Monoclinic BaFeMn2O6 from first principles

The starting structure is that of BaMn3O6 (C2/m), with the Mn on one of its sites replaced by Fe.

Method
VASP relaxed the atoms and the lattice in PBE+U, with PBE PAW potentials (O, Mn_pv, Fe_pv, Ba_sv_GW), a 520 eV cutoff, Gaussian smearing of 0.05 eV, U = 3.9 eV on Mn d, U = 5.3 eV on Fe d and 6×4×6 k-points along the computed cell's own vectors. r2SCAN was run once at that geometry, with no U, from the same starting spins. The spins are collinear and spin–orbit coupling is left out, so no moment has an orbital part. An atom's moment is the part within a sphere round it, so the atoms' moments needn't add up to the cell's. In a test, such moments on V to Ni lay typically 0.2 to 0.4 μB from measured ordered moments. In a test, a search of spin orders like the one below ended with antiparallel spins for three in four known antiferromagnets, and with parallel ones for seven in eight ferromagnets.

Computing times, on virtual CPUs of a shared server
Method | k-points | Work | Runs | Total CPU time
PBE+U (VASP) | 6×4×6 | 1 cell of 20 atoms, relaxed | 8 | 9.2 h
r2SCAN (VASP) | 6×4×6 | 1 cell of 20 atoms, fixed geometry | 1 | 1.9 h
A total includes any relaxation, mostly from another method's geometry, and further runs for band edges, spin states, other properties or references, whose cells and meshes can differ.

In a metal, r2SCAN tends to overstate moments. The PBE+U formation energy is against the pure elements, each relaxed by the same method but with no U on Mn or Fe. It includes the fitted corrections of Wang et al. (2021) that the Materials Project uses: −0.687 eV for each O, −1.668 eV for each Mn and −2.256 eV for each Fe. In a test on known compounds, such values lay typically 0.05 eV per atom from measured enthalpies, and over 0.18 in one case of ten. It doesn't show whether the crystal is stable against other compounds.

Structure
The crystal is monoclinic (C2/m). Its 20-atom cell in POSCAR format:
BaFeMn2O6
1.0
0 3.9857 0
-0.8584 0 5.7362
10.6713 -1.9928 -0.0898
O Mn Fe Ba
12 4 2 2
Direct
0.5 0 0
0.5 0.5 0
0.6445 0.573 0.2889
0.3555 0.427 0.7111
0.6434 0.0527 0.2869
0.3566 0.9473 0.7131
0.0624 0.7797 0.1248
0.9376 0.2203 0.8752
0.2275 0.3536 0.4549
0.7725 0.6464 0.5451
0.7728 0.1299 0.5455
0.2272 0.8701 0.4545
0.5641 0.7846 0.1281
0.4359 0.2154 0.8719
0.7068 0.8499 0.4136
0.2932 0.1501 0.5864
0.2963 0.6512 0.5926
0.7037 0.3488 0.4074
0.066 0.2867 0.1319
0.934 0.7133 0.8681

Spin moments in μB, in the same order of atoms:
PBE+U: −0.12 −0.10 0.10 0.10 0.06 0.06 −0.10 −0.10 0.17 0.17 −0.05 −0.05 3.83 3.83 3.52 3.52 4.29 4.29 0.00 0.00
r2SCAN: −0.03 0.00 0.20 0.20 0.16 0.16 0.02 0.02 0.26 0.26 0.04 0.04 3.59 3.59 3.29 3.29 4.11 4.11 0.00 0.00

Results
Property | Method and value
Net spin moment of the 20-atom cell | PBE+U gives 24.00 μB, r2SCAN gives 24.02 μB
Formation energy | PBE+U gives −2.123 eV/atom
Volume | PBE+U gives 12.18 Å³ per atom

In PBE+U the state given has parallel spins, and no gap or one of under 0.1 eV. Its spins started with sizes of 5 μB on Mn and 5 μB on Fe. The crystal was first relaxed from a start with parallel spins, and two other patterns of signs were then tried at that geometry. The first state is the one given. The nearest other had antiparallel spins that cancel, and lay 79 meV per atom of Fe or Mn above it. An order that wasn't tried may lie lower. The relaxation kept the symmetry of the atoms and their starting spins. Any distortions of under 0.02 Å were then averaged out.